Relaxed structures: Cd3PI3

In Cd3PI3, one Cd atom in 12 (site 2 of 3) was replaced by Ga, Ag or Hg. All runs used one cell of 28 atoms, in which the atoms and the lattice relaxed.

Ga substituting for Cd (site 2 of 3) in Cd3PI3 (Pm), 1 in 12, spin-polarized, relaxed in HSE06:
28
Lattice="-7.3047 0 -7.8661 7.4215 0 -7.8454 -7.3631 -8.992 -0.0104" pbc="T T T"
Cd -3.273 -4.446 -13.64
P -0.729 0 -13.379
Cd -7.444 -6.74 -12.481
Cd -0.081 -2.252 -12.47
I -4.53 -2.193 -12.224
I -4.478 -6.614 -12.1
I -0.785 -6.768 -9.493
I -8.207 -6.735 -9.517
I -0.844 -2.257 -9.506
I -4.504 -4.499 -8.342
I 2.859 -4.493 -8.332
I -4.387 0 -8.314
I 2.811 0 -8.325
Cd 0.021 0 -7.852
Cd -7.276 -4.502 -7.835
Cd 0.087 -4.49 -7.825
Cd -7.168 0 -7.823
Cd -3.332 -4.546 -5.784
Cd 4.098 0 -5.815
Ga -3.348 0 -5.679
P -8.215 -4.481 -5.532
P -0.852 -4.51 -5.521
P -0.928 0 -5.533
Cd -7.611 -6.736 -4.624
Cd -0.248 -2.256 -4.613
I -4.589 -6.799 -4.368
I -4.537 -2.378 -4.245
I -0.844 -2.224 -1.637

Ga substituting for Cd (site 2 of 3) in Cd3PI3 (Pm), 1 in 12, spin-polarized, relaxed in PBEsol:
28
Lattice="-7.1475 0 -7.6692 7.268 0 -7.6547 -7.2078 -8.8574 -0.0072" pbc="T T T"
Cd -3.199 -4.368 -13.316
P -0.687 0 -13.028
Cd -7.249 -6.641 -12.13
Cd -0.041 -2.216 -12.122
I -4.413 -2.165 -11.859
I -4.335 -6.542 -11.759
I -8.104 -6.631 -9.277
I -0.896 -2.226 -9.27
I -0.858 -6.664 -9.248
I -4.371 -4.427 -8.211
I 2.836 -4.43 -8.204
I -4.279 0 -8.226
I 2.776 0 -8.179
Cd -7.104 -4.432 -7.655
Cd -7.013 0 -7.652
Cd 0.026 0 -7.656
Cd 0.103 -4.426 -7.648
Cd -3.259 -4.489 -5.654
Cd 4.007 0 -5.669
Ga -3.338 0 -5.577
P -8.015 -4.414 -5.368
P -0.807 -4.444 -5.361
P -0.935 0 -5.375
Cd -7.43 -6.647 -4.48
Cd -0.222 -2.21 -4.473
I -4.473 -6.692 -4.197
I -4.396 -2.315 -4.097
I -0.918 -2.193 -1.587

Ga substituting for Cd (site 2 of 3) in Cd3PI3 (Pm), 1 in 12, spin-polarized, relaxed in r2SCAN:
28
Lattice="-7.2395 0 -7.7958 7.3716 0 -7.7905 -7.3056 -8.9691 -0.0027" pbc="T T T"
Cd -3.227 -4.42 -13.533
P -0.684 0 -13.257
Cd -7.349 -6.724 -12.357
Cd -0.043 -2.245 -12.355
I -4.482 -2.183 -12.101
I -4.398 -6.595 -11.973
I -0.818 -6.754 -9.407
I -8.171 -6.711 -9.433
I -0.865 -2.258 -9.431
I -4.441 -4.475 -8.309
I 2.864 -4.494 -8.306
I -4.327 0 -8.306
I 2.802 0 -8.292
Cd -7.205 -4.488 -7.764
Cd 0.101 -4.481 -7.761
Cd -7.088 0 -7.756
Cd 0.018 0 -7.784
Cd 4.086 0 -5.777
Cd -3.293 -4.549 -5.74
Ga -3.352 0 -5.654
P -8.128 -4.466 -5.463
P -0.823 -4.503 -5.461
P -0.952 0 -5.484
Cd -7.563 -6.727 -4.573
Cd -0.258 -2.242 -4.571
I -4.548 -6.786 -4.308
I -4.464 -2.374 -4.18
I -0.884 -2.215 -1.614

Ag substituting for Cd (site 2 of 3) in Cd3PI3 (Pm), 1 in 12, spin-polarized, relaxed in HSE06:
28
Lattice="-7.2211 0 -7.8125 7.4396 0 -7.8897 -7.3304 -8.9792 0.0386" pbc="T T T"
Cd -3.224 -4.473 -13.589
P -0.61 0 -13.38
Cd -7.3 -6.739 -12.407
Cd 0.03 -2.24 -12.445
I -4.46 -2.167 -12.221
I -4.352 -6.651 -12.027
I -0.712 -6.796 -9.507
I -8.139 -6.73 -9.471
I -0.809 -2.249 -9.509
I 2.898 0 -8.402
I -4.473 -4.484 -8.305
I 2.857 -4.496 -8.344
I -4.206 0 -8.162
Cd 0.136 0 -7.891
Cd -7.245 -4.481 -7.801
Cd 0.085 -4.498 -7.84
Cd -6.971 0 -7.741
Cd 4.14 0 -5.874
Cd -3.334 -4.506 -5.738
P -0.792 0 -5.561
P -0.847 -4.541 -5.534
P -8.178 -4.439 -5.495
Ag -3.33 0 -5.501
Cd -7.591 -6.675 -4.58
Cd -0.261 -2.305 -4.619
I -4.569 -6.812 -4.37
I -4.461 -2.328 -4.176
I -0.821 -2.183 -1.656

Ag substituting for Cd (site 2 of 3) in Cd3PI3 (Pm), 1 in 12, spin-polarized, relaxed in PBEsol:
28
Lattice="-7.0793 0 -7.5871 7.3161 0 -7.6829 -7.1977 -8.8239 0.0479" pbc="T T T"
Cd -3.137 -4.415 -13.217
P -0.58 0 -12.99
Cd 0.06 -2.203 -12.05
Cd -7.137 -6.621 -12.003
I -4.322 -2.146 -11.808
I -4.243 -6.578 -11.676
I -0.778 -6.68 -9.236
I -8.054 -6.613 -9.189
I -0.856 -2.211 -9.237
I 2.855 -4.413 -8.196
I 2.869 0 -8.242
I -4.342 -4.41 -8.148
I -4.124 0 -8.045
Cd -7.075 -4.397 -7.592
Cd 0.122 -4.427 -7.639
Cd 0.156 0 -7.63
Cd -6.842 0 -7.539
Cd 4.052 0 -5.717
Cd -3.255 -4.409 -5.582
P -0.793 -4.447 -5.353
Ag -3.286 0 -5.413
P -0.855 0 -5.383
P -7.991 -4.377 -5.305
Cd -0.193 -2.222 -4.481
Cd -7.391 -6.602 -4.433
I -4.441 -6.678 -4.173
I -4.361 -2.246 -4.041
I -0.896 -2.144 -1.601

Ag substituting for Cd (site 2 of 3) in Cd3PI3 (Pm), 1 in 12, spin-polarized, relaxed in r2SCAN:
28
Lattice="-7.1736 0 -7.7303 7.4101 0 -7.8246 -7.2918 -8.9567 0.0472" pbc="T T T"
Cd -3.18 -4.461 -13.469
P -0.585 0 -13.233
Cd -7.248 -6.722 -12.255
Cd 0.044 -2.234 -12.303
I -4.414 -2.165 -12.08
I -4.305 -6.647 -11.909
I -0.743 -6.783 -9.404
I -8.12 -6.71 -9.362
I -0.828 -2.247 -9.409
I 2.903 0 -8.367
I -4.419 -4.467 -8.27
I 2.873 -4.49 -8.317
I -4.169 0 -8.138
Cd 0.11 -4.492 -7.762
Cd 0.153 0 -7.792
Cd -7.181 -4.464 -7.714
Cd -6.924 0 -7.653
Cd 4.128 0 -5.83
Cd -3.298 -4.495 -5.692
P -0.82 -4.527 -5.463
Ag -3.294 0 -5.476
P -0.813 0 -5.495
P -8.112 -4.43 -5.415
Cd -0.256 -2.283 -4.571
Cd -7.548 -6.673 -4.524
I -4.532 -6.792 -4.302
I -4.423 -2.31 -4.132
I -0.862 -2.174 -1.627

Hg substituting for Cd (site 2 of 3) in Cd3PI3 (Pm), 1 in 12, relaxed in HSE06 (doubtful: two programs disagree under PBEsol):
28
Lattice="-7.4036 0 -7.8693 7.4766 0 -7.8059 -7.4401 -8.971 -0.0317" pbc="T T T"
Cd 0.037 0 -15.587
Cd -3.376 -4.504 -13.594
P -0.852 0 -13.272
Cd -7.567 -6.722 -12.45
Cd -0.127 -2.249 -12.419
I -4.6 -6.747 -12.233
I -4.637 -2.233 -12.178
I -8.274 -6.755 -9.464
I -0.872 -6.723 -9.447
I -0.834 -2.216 -9.432
I -4.665 0 -8.393
I -4.602 -4.509 -8.321
I 2.838 -4.462 -8.289
I 2.955 0 -8.3
Cd -7.371 -4.499 -7.802
Cd 0.069 -4.472 -7.77
Cd 0.205 0 -7.801
Hg -3.085 0 -6.132
Cd -3.413 -4.467 -5.756
Cd 4.079 0 -5.705
P -8.367 -4.46 -5.522
P -0.927 -4.511 -5.491
P -0.757 0 -5.481
Cd -7.696 -6.672 -4.587
Cd -0.256 -2.299 -4.555
I -4.637 -2.224 -4.396
I -4.674 -6.738 -4.341
I -0.909 -2.248 -1.609

Hg substituting for Cd (site 2 of 3) in Cd3PI3 (Pm), 1 in 12, relaxed in PBEsol (doubtful: two programs disagree under PBEsol):
28
Lattice="-7.241 0 -7.6633 7.3293 0 -7.6175 -7.2852 -8.8415 -0.0229" pbc="T T T"
Cd 0.082 0 -15.212
Cd -3.295 -4.438 -13.271
P -0.809 0 -12.924
Cd -7.379 -6.627 -12.094
Cd -0.094 -2.214 -12.071
I -4.461 -6.663 -11.871
I -4.497 -2.206 -11.816
I -8.186 -6.653 -9.218
I -0.935 -6.626 -9.201
I -0.901 -2.188 -9.195
I -4.528 0 -8.251
I -4.47 -4.445 -8.191
I 2.816 -4.397 -8.168
I 2.908 0 -8.179
Cd -7.198 -4.429 -7.621
Cd 0.088 -4.412 -7.598
Cd 0.191 0 -7.625
Hg -3.05 0 -5.911
Cd -3.34 -4.403 -5.631
Cd 3.986 0 -5.595
P -8.167 -4.396 -5.358
P -0.882 -4.446 -5.335
P -0.713 0 -5.315
Cd -7.492 -6.576 -4.432
Cd -0.207 -2.265 -4.409
I -4.541 -6.635 -4.175
I -4.506 -2.179 -4.23
I -0.98 -2.215 -1.561

Hg substituting for Cd (site 2 of 3) in Cd3PI3 (Pm), 1 in 12, relaxed in r2SCAN (doubtful: two programs disagree under PBEsol):
28
Lattice="-7.3484 0 -7.7804 7.444 0 -7.7396 -7.3962 -8.955 -0.0204" pbc="T T T"
Cd 0.058 0 -15.417
Cd -3.338 -4.498 -13.467
P -0.818 0 -13.107
Cd -7.492 -6.71 -12.287
Cd -0.096 -2.245 -12.267
I -4.538 -6.742 -12.091
I -4.59 -2.23 -12.041
I -8.265 -6.747 -9.338
I -0.909 -6.71 -9.337
I -0.868 -2.208 -9.318
I -4.632 0 -8.373
I -4.552 -4.497 -8.286
I 2.844 -4.458 -8.265
I 2.973 0 -8.277
Cd -7.306 -4.489 -7.707
Cd 0.09 -4.466 -7.687
Cd 0.241 0 -7.715
Hg -3.011 0 -6.144
Cd -3.386 -4.457 -5.707
Cd 4.069 0 -5.664
P -0.909 -4.511 -5.418
P -8.305 -4.444 -5.438
P -0.72 0 -5.4
Cd -7.652 -6.651 -4.51
Cd -0.256 -2.304 -4.49
I -4.638 -6.725 -4.281
I -4.586 -2.213 -4.331
I -0.957 -2.244 -1.577
